Relaxed structures: BaSnBi2

The outermost plane of Bi on both faces of a (001) film of BaSnBi2 was replaced by P, As or Sb. The film has 8 atoms in its cell. They relaxed, at the in-plane lattice that an earlier step gave it.

A (001) film of BaSnBi2, about 9 Å thick (on the ordered crystal's own axes), relaxed in PBEsol:
8
Lattice="4.8274 0 0 -2.4137 6.1593 0 0 0 21.0862" pbc="T T F"
Bi 0 4.714 6.658
Sn 2.414 3.493 8.039
Ba 0 1.026 8.359
Bi 0 4.791 9.79
Bi 2.414 1.368 11.297
Ba 2.414 5.133 12.728
Sn 0 2.667 13.047
Bi 2.414 1.445 14.428

A (001) film of BaSnBi2, about 9 Å thick (on the ordered crystal's own axes), relaxed in r2SCAN:
8
Lattice="4.8274 0 0 -2.4137 6.1593 0 0 0 21.0862" pbc="T T F"
Bi 0 5.219 6.286
Sn 2.414 3.822 7.459
Ba 0 1.426 8.441
Bi 0 5.045 9.452
Bi 2.414 1.114 11.635
Ba 2.414 4.734 12.646
Sn 0 2.337 13.627
Bi 2.414 0.94 14.801

A (001) film of BaSnBi2, about 9 Å thick (on the ordered crystal's own axes), with P for the outermost Bi, relaxed in PBEsol (doubtful: the cells may differ in a second way, such as a distortion that only some of them made, so their differences needn't come from the stated change):
8
Lattice="4.8274 0 0 -2.4137 6.1593 0 0 0 20.7668" pbc="T T F"
P 0 4.978 7.252
Sn 2.414 3.673 7.536
Ba 0 1.008 7.932
Bi 0 4.132 9.826
Bi 2.414 2.027 10.941
Ba 2.414 5.152 12.834
Sn 0 2.486 13.231
P 2.414 1.181 13.515

A (001) film of BaSnBi2, about 9 Å thick (on the ordered crystal's own axes), with P for the outermost Bi, relaxed in r2SCAN (doubtful: the cells may differ in a second way, such as a distortion that only some of them made, so their differences needn't come from the stated change):
8
Lattice="4.8274 0 0 -2.4137 6.1593 0 0 0 20.7668" pbc="T T F"
P 0 4.872 7.12
Sn 2.414 3.581 7.385
Ba 0 0.936 7.849
Bi 0 4.083 9.719
Bi 2.414 2.077 11.048
Ba 2.414 5.223 12.918
Sn 0 2.578 13.382
P 2.414 1.288 13.647

A (001) film of BaSnBi2, about 9 Å thick (on the ordered crystal's own axes), with As for the outermost Bi, relaxed in PBEsol (doubtful: the cells may differ in a second way, such as a distortion that only some of them made, so their differences needn't come from the stated change):
8
Lattice="4.8274 0 0 -2.4137 6.1593 0 0 0 20.7668" pbc="T T F"
As 0 4.902 7.095
Sn 2.414 3.554 7.543
Ba 0 0.959 7.969
Bi 0 4.103 9.81
Bi 2.414 2.056 10.957
Ba 2.414 5.2 12.797
Sn 0 2.605 13.224
As 2.414 1.258 13.672

A (001) film of BaSnBi2, about 9 Å thick (on the ordered crystal's own axes), with As for the outermost Bi, relaxed in r2SCAN (doubtful: the cells may differ in a second way, such as a distortion that only some of them made, so their differences needn't come from the stated change):
8
Lattice="4.8274 0 0 -2.4137 6.1593 0 0 0 20.7668" pbc="T T F"
As 0 4.786 6.952
Sn 2.414 3.446 7.388
Ba 0 0.862 7.907
Bi 0 4.048 9.691
Bi 2.414 2.111 11.076
Ba 2.414 5.298 12.86
Sn 0 2.714 13.379
As 2.414 1.373 13.815

A (001) film of BaSnBi2, about 9 Å thick (on the ordered crystal's own axes), with Sb for the outermost Bi, relaxed in PBEsol:
8
Lattice="4.8274 0 0 -2.4137 6.1593 0 0 0 20.7668" pbc="T T F"
Sb 0 4.916 6.862
Sn 2.414 3.625 7.94
Ba 0 1.078 8.211
Bi 0 4.644 9.828
Bi 2.414 1.516 10.938
Ba 2.414 5.082 12.556
Sn 0 2.535 12.827
Sb 2.414 1.243 13.905

A (001) film of BaSnBi2, about 9 Å thick (on the ordered crystal's own axes), with Sb for the outermost Bi, relaxed in r2SCAN:
8
Lattice="4.8274 0 0 -2.4137 6.1593 0 0 0 20.7668" pbc="T T F"
Sb 0 5.115 6.259
Sn 2.414 3.791 7.338
Ba 0 1.342 8.144
Bi 0 4.995 9.336
Bi 2.414 1.165 11.43
Ba 2.414 4.817 12.623
Sn 0 2.368 13.429
Sb 2.414 1.044 14.508
